Relaxed structures: NbPtS4

Hydrostatic pressure was applied to NbPtS4. The atoms and the lattice relaxed at each pressure.

NbPtS4 (P2/m), at 0.5 GPa, relaxed in PBE+D3(BJ) (VASP):
{"group": "P2/m", "cell": {"a": 5.38, "b": 3.488, "c": 5.932, "beta": 90.89}, "sites": [["Nb", "1f", 0, 0.5, 0.5], ["Pt", "1a", 0, 0, 0], ["S", "2m", 0.2692, 0, 0.675], ["S", "2n", 0.2539, 0.5, 0.1632]]}

NbPtS4 (P2/m), at 1 GPa, relaxed in PBE+D3(BJ) (VASP):
{"group": "P2/m", "cell": {"a": 5.341, "b": 3.482, "c": 5.918, "beta": 90.94}, "sites": [["Nb", "1f", 0, 0.5, 0.5], ["Pt", "1a", 0, 0, 0], ["S", "2m", 0.2717, 0, 0.6748], ["S", "2n", 0.2561, 0.5, 0.1633]]}

NbPtS4 (P2/m), at 2 GPa, relaxed in PBE+D3(BJ) (VASP):
{"group": "P2/m", "cell": {"a": 5.278, "b": 3.471, "c": 5.889, "beta": 91.02}, "sites": [["Nb", "1f", 0, 0.5, 0.5], ["Pt", "1a", 0, 0, 0], ["S", "2m", 0.2763, 0, 0.6745], ["S", "2n", 0.2599, 0.5, 0.1635]]}
